Monoclinic ZrPtP2F2 from first principles

ZrPtP2F2 was built from ZrPtP2Cl2 (Pm; itself made from PtSe2 by substitution) by replacing Cl by F.

PBE+D3(BJ): plane-wave DFT (VASP), gave the structure
SevenNet-l3i5+D3(BJ): machine-learned potential, relaxed for itself

Computing times, on virtual CPUs of a shared server
Method | k-points | One run
PBE+D3(BJ) (VASP) | 4×7×6 | 78 s on 1 CPU
SevenNet-l3i5+D3(BJ) | n/a | under 1 s on 1 CPU
One run is the wall time to compute the 6-atom cell from scratch, at fixed geometry with those k-points, plus any analysis of its bands, orbitals and charges, which differs between methods.

The formation energy's elemental references include orthorhombic P.

The crystal is monoclinic (Pm). Its primitive cell in extended XYZ format, in Å:
6
Lattice="-0.061 0 6.4917 0 3.6067 0 -4.6006 0 -0.2054" pbc="T T T"
P -0.672 1.803 2.035
P -1.466 0 0.696
F -2.72 0 4.082
F -4.594 1.803 4.961
Zr -3.765 0 5.722
Pt -3.069 1.803 1.261

At 0 K, SevenNet-l3i5+D3(BJ) finds it unstable against strain.

Property | Method and value
Formation energy (eV/atom) | PBE+D3(BJ) gives −1.555, SevenNet-l3i5+D3(BJ) gives −1.524
Volume per atom (Å³) | PBE+D3(BJ) gives 17.96, SevenNet-l3i5+D3(BJ) gives 17.01

It has no band gap in PBE+D3(BJ).